Crystal record: TiCuB (R-3m)

TiCuB was built from TiAuB (P-3m1) by replacing Au by Cu, then relaxing it anew from a structure of space group R-3m.

How was it computed?
VASP relaxed the cell in r2SCAN, with PBE PAW potentials (B, Ti_sv, Cu), a 520 eV cutoff, Gaussian smearing of 0.1 eV. A copy was also relaxed with the machine-learned potential PET-OMat-S and r2SCAN-L (VASP).

Computing times, on virtual CPUs of a shared Intel Xeon server
Method | k-points | One run
r2SCAN (VASP) | 14×14×14 | 3.3 min on 12 CPUs
LAK (VASP) | 14×14×14 | 5.3 min on 6 CPUs
r2SCAN-L (VASP) | 14×14×14 | 3.4 min on 12 CPUs
PET-OMat-S | n/a | under 1 s on 1 CPU
One run is the wall time to compute the 6-atom cell from scratch, at fixed geometry with those k-points, plus any analysis of its bands, orbitals and charges, which differs between methods.

r2SCAN-L is an orbital-free form of r2SCAN, which takes the density's Laplacian in place of the kinetic energy density. The density of states is a broadened average over interpolated bands, and can be 20% or more from the value at the Fermi level itself.

Where are the atoms?
The crystal is trigonal (R-3m). Its primitive cell in JSON:
{"lattice_angstrom": [[-1.4909, 2.5823, 0.0], [1.4909, 2.5823, 0.0], [-1.4909, -0.8608, -9.0403]], "species": ["B", "B", "Ti", "Ti", "Cu", "Cu"], "fractional": [[0.3339, 0.3322, 0.9983], [0.6661, 0.6678, 0.0017], [0.0583, 0.8834, 0.8251], [0.9417, 0.1166, 0.1749], [0.1998, 0.6004, 0.4006], [0.8002, 0.3996, 0.5994]]}

What does the calculation predict?
Property | r2SCAN | PET-OMat-S | r2SCAN-L
Formation energy (eV/atom) | −0.441 | −0.452 | −0.420
Volume per atom (Å³) | 11.60 | 11.74 | 11.66
Bulk modulus (GPa) | n/a | 147 | n/a
Density of states at E_F (states/eV per atom) | 0.50 | n/a | 0.56

It has no band gap in r2SCAN.

What is known of its stability?
At 0 K, PET-OMat-S finds no imaginary vibration in a supercell of 24 atoms. In r2SCAN another structure, of space group Cmcm, lies 189 meV/atom lower.